K6TaNbO16 (C2)

This crystal was derived from Li6TaNbO16 (C2; itself made from K3NbO8 by substitution) by replacing Li by K.

How was it computed?
VASP relaxed the cell in PBE, with PBE PAW potentials (O, K_sv, Nb_sv, Ta_pv), a 520 eV cutoff, Gaussian smearing of 0.02 eV. That geometry also served for the hybrid HSE06@PBE (GPAW). A copy was also relaxed with the machine-learned potential SevenNet-l3i5.

Computing times, on virtual CPUs of a shared server
Method | k-points | One run
PBE (VASP) | 4×4×2 | not given
HSE06@PBE (GPAW) | 2×2×1 | 2.1 min on 6 CPUs
SevenNet-l3i5 | n/a | 1.2 s on 1 CPU
One run is the wall time to compute the 24-atom cell from scratch, at fixed geometry with those k-points, plus any analysis of its bands, orbitals and charges, which differs between methods.

The cell's proportions changed by 25% as it relaxed.

Where are the atoms?
data_K6TaNbO16
_symmetry_space_group_name_H-M 'C2'
_symmetry_Int_Tables_number 5
_cell_length_a 10.626
_cell_length_b 6.9
_cell_length_c 10.624
_cell_angle_alpha 90
_cell_angle_beta 99.01
_cell_angle_gamma 90
loop_
_atom_site_label
_atom_site_fract_x
_atom_site_fract_y
_atom_site_fract_z
K1 0.125 0.0004 0.3753
K2 0.1251 0.4995 0.8747
K3 0.2495 0.5 0.2503
O1 0.0964 0.2116 0.1156
O2 0.1154 0.7876 0.0967
O3 0.4042 0.212 0.3843
O4 0.1159 0.2888 0.5956
O5 0.3376 0.3597 0.0225
O6 0.0224 0.6402 0.3378
O7 0.1621 0.3609 0.4772
O8 0.0228 0.1392 0.8376
Nb1 0 0.5005 0.5
Ta1 0 0.9995 0

What is known of its stability?
At 0 K, SevenNet-l3i5 finds no imaginary vibration at the zone centre.

What does the calculation predict?
Band gap (eV): PBE gives 2.92, HSE06@PBE gives 5.21
Formation energy (eV/atom): PBE gives −1.449, SevenNet-l3i5 gives −1.415
Volume per atom (Å³): PBE gives 16.03, SevenNet-l3i5 gives 16.08
Bulk modulus (GPa): SevenNet-l3i5 gives 31

In PBE the gap is indirect; the valence edge is mainly O p; the conduction edge is mainly Nb d. mBJ in the program VASP has no result, as it failed a test of convergence.